Relaxed structures: GeSe

In GeSe, every Se atom was replaced by S or Te. Each began in the structure of GeSe, and the atoms and the lattice relaxed within its symmetry.

GeSe (Pnma), relaxed in rVV10 (our DFT code):
{"group": "Pnma", "cell": {"a": 11.313, "b": 3.954, "c": 4.478}, "sites": [["Ge", "4c", 0.1281, 0.25, 0.1217], ["Se", "4c", 0.1449, 0.75, 0.51]]}

GeSe (Pnma), relaxed in LDA (GPAW):
{"group": "Pnma", "cell": {"a": 10.677, "b": 3.84, "c": 4.171}, "sites": [["Ge", "4c", 0.1211, 0.25, 0.1033], ["Se", "4c", 0.1428, 0.75, 0.5099]]}

GeSe (Pnma), relaxed in rev-vdW-DF2 (CP2K):
{"group": "Pnma", "cell": {"a": 11.212, "b": 3.943, "c": 4.407}, "sites": [["Ge", "4c", 0.1272, 0.25, 0.1147], ["Se", "4c", 0.1441, 0.75, 0.5103]]}

GeS (Pnma), relaxed in LDA (GPAW):
{"group": "Pnma", "cell": {"a": 10.201, "b": 3.648, "c": 4.071}, "sites": [["Ge", "4c", 0.1188, 0.25, 0.1158], ["S", "4c", 0.147, 0.75, 0.5059]]}

GeTe (Pnma), relaxed in rev-vdW-DF2 (CP2K):
{"group": "Pnma", "cell": {"a": 12.247, "b": 4.273, "c": 4.371}, "sites": [["Ge", "4c", 0.1367, 0.25, 0.3003], ["Te", "4c", 0.1252, 0.75, 0.7498]]}

GeS (Pnma), held on the lattice of GeSe, relaxed in rVV10 (our DFT code):
{"group": "Pnma", "cell": {"a": 11.31, "b": 3.954, "c": 4.48}, "sites": [["Ge", "4c", 0.1343, 0.25, 0.1391], ["S", "4c", 0.1551, 0.75, 0.4974]]}
